Relaxed structures: TaRhNi4

Biaxial strain was applied to TaRhNi4 in the (111) plane. Positive strain is tensile. The atoms and the rest of the lattice relaxed, so that the only stress is the imposed one.

TaRhNi4 (F-43m), relaxed in PBEsol:
{"group": "F-43m", "cell": {"a": 6.568}, "sites": [["Ni", "16e", 0.1244, 0.1244, 0.6244], ["Rh", "4c", 0.25, 0.25, 0.25], ["Ta", "4a", 0, 0, 0]]}

TaRhNi4 (F-43m), relaxed in HSE06:
{"group": "F-43m", "cell": {"a": 6.575}, "sites": [["Ni", "16e", 0.1244, 0.1244, 0.6244], ["Rh", "4c", 0.25, 0.25, 0.25], ["Ta", "4a", 0, 0, 0]]}

TaRhNi4 (F-43m), -2% biaxial strain in the (111) plane, relaxed in r2SCAN:
{"group": "R3m", "cell": {"a": 4.565, "c": 11.603}, "sites": [["Ni", "3a", 0, 0, 0.3757], ["Ni", "9b", 0.1674, 0.3349, 0.2081], ["Rh", "3a", 0, 0, 0.7494], ["Ta", "3a", 0, 0, 0.0008]]}

TaRhNi4 (F-43m), -2% biaxial strain in the (111) plane, relaxed in PBEsol:
{"group": "R3m", "cell": {"a": 4.551, "c": 11.567}, "sites": [["Ni", "3a", 0, 0, 0.3756], ["Ni", "9b", 0.1674, 0.3348, 0.208], ["Rh", "3a", 0, 0, 0.7494], ["Ta", "3a", 0, 0, 0.0008]]}

TaRhNi4 (F-43m), -2% biaxial strain in the (111) plane, relaxed in HSE06:
{"group": "R3m", "cell": {"a": 4.556, "c": 11.585}, "sites": [["Ni", "3a", 0, 0, 0.6244], ["Ni", "9b", 0.0014, 0.5007, 0.1252], ["Rh", "3a", 0, 0, 0.2509], ["Ta", "3a", 0, 0, 0.9991]]}

TaRhNi4 (F-43m), -1% biaxial strain in the (111) plane, relaxed in r2SCAN:
{"group": "R3m", "cell": {"a": 4.611, "c": 11.504}, "sites": [["Ni", "3a", 0, 0, 0.3756], ["Ni", "9b", 0.1675, 0.3349, 0.2081], ["Rh", "3a", 0, 0, 0.7496], ["Ta", "3a", 0, 0, 0.0004]]}

TaRhNi4 (F-43m), -1% biaxial strain in the (111) plane, relaxed in PBEsol:
{"group": "R3m", "cell": {"a": 4.598, "c": 11.47}, "sites": [["Ni", "3a", 0, 0, 0.3756], ["Ni", "9b", 0.1674, 0.3348, 0.2081], ["Rh", "3a", 0, 0, 0.7497], ["Ta", "3a", 0, 0, 0.0005]]}

TaRhNi4 (F-43m), -1% biaxial strain in the (111) plane, relaxed in HSE06:
{"group": "R3m", "cell": {"a": 4.603, "c": 11.485}, "sites": [["Ni", "3a", 0, 0, 0.3756], ["Ni", "9b", 0.1674, 0.3348, 0.2082], ["Rh", "3a", 0, 0, 0.7495], ["Ta", "3a", 0, 0, 0.0005]]}

TaRhNi4 (F-43m), +1% biaxial strain in the (111) plane, relaxed in r2SCAN:
{"group": "R3m", "cell": {"a": 4.704, "c": 11.317}, "sites": [["Ni", "3a", 0, 0, 0.3756], ["Ni", "9b", 0.1675, 0.335, 0.2082], ["Rh", "3a", 0, 0, 0.7504], ["Ta", "3a", 0, 0, 0.9995]]}

TaRhNi4 (F-43m), +1% biaxial strain in the (111) plane, relaxed in PBEsol:
{"group": "R3m", "cell": {"a": 4.691, "c": 11.284}, "sites": [["Ni", "3a", 0, 0, 0.3756], ["Ni", "9b", 0.1675, 0.335, 0.2082], ["Rh", "3a", 0, 0, 0.7504], ["Ta", "3a", 0, 0, 0.9995]]}

TaRhNi4 (F-43m), +1% biaxial strain in the (111) plane, relaxed in HSE06:
{"group": "R3m", "cell": {"a": 4.696, "c": 11.294}, "sites": [["Ni", "3a", 0, 0, 0.3755], ["Ni", "9b", 0.1674, 0.3348, 0.2081], ["Rh", "3a", 0, 0, 0.7506], ["Ta", "3a", 0, 0, 0.9994]]}

TaRhNi4 (F-43m), +2% biaxial strain in the (111) plane, relaxed in r2SCAN:
{"group": "R3m", "cell": {"a": 4.751, "c": 11.226}, "sites": [["Ni", "3a", 0, 0, 0.3755], ["Ni", "9b", 0.1675, 0.3351, 0.2082], ["Rh", "3a", 0, 0, 0.751], ["Ta", "3a", 0, 0, 0.999]]}

TaRhNi4 (F-43m), +2% biaxial strain in the (111) plane, relaxed in PBEsol:
{"group": "R3m", "cell": {"a": 4.737, "c": 11.195}, "sites": [["Ni", "3a", 0, 0, 0.3755], ["Ni", "9b", 0.1675, 0.335, 0.2082], ["Rh", "3a", 0, 0, 0.7508], ["Ta", "3a", 0, 0, 0.999]]}

TaRhNi4 (F-43m), +2% biaxial strain in the (111) plane, relaxed in HSE06:
{"group": "R3m", "cell": {"a": 4.742, "c": 11.201}, "sites": [["Ni", "3a", 0, 0, 0.3755], ["Ni", "9b", 0.1674, 0.3348, 0.2081], ["Rh", "3a", 0, 0, 0.7513], ["Ta", "3a", 0, 0, 0.9988]]}

TaRhNi4 (F-43m), +2% biaxial strain in the (111) plane, other dimensions held, relaxed in r2SCAN:
{"group": "R3m", "cell": {"a": 4.751, "c": 11.409}, "sites": [["Ni", "3a", 0, 0, 0.3756], ["Ni", "9b", 0.1675, 0.335, 0.2082], ["Rh", "3a", 0, 0, 0.7506], ["Ta", "3a", 0, 0, 0.9994]]}

TaRhNi4 (F-43m), +2% biaxial strain in the (111) plane, other dimensions held, relaxed in PBEsol:
{"group": "R3m", "cell": {"a": 4.737, "c": 11.376}, "sites": [["Ni", "3a", 0, 0, 0.3756], ["Ni", "9b", 0.1675, 0.3349, 0.2082], ["Rh", "3a", 0, 0, 0.7505], ["Ta", "3a", 0, 0, 0.9994]]}

TaRhNi4 (F-43m), +2% biaxial strain in the (111) plane, other dimensions held, relaxed in HSE06:
{"group": "R3m", "cell": {"a": 4.742, "c": 11.389}, "sites": [["Ni", "3a", 0, 0, 0.3755], ["Ni", "9b", 0.1674, 0.3348, 0.2081], ["Rh", "3a", 0, 0, 0.7508], ["Ta", "3a", 0, 0, 0.9993]]}
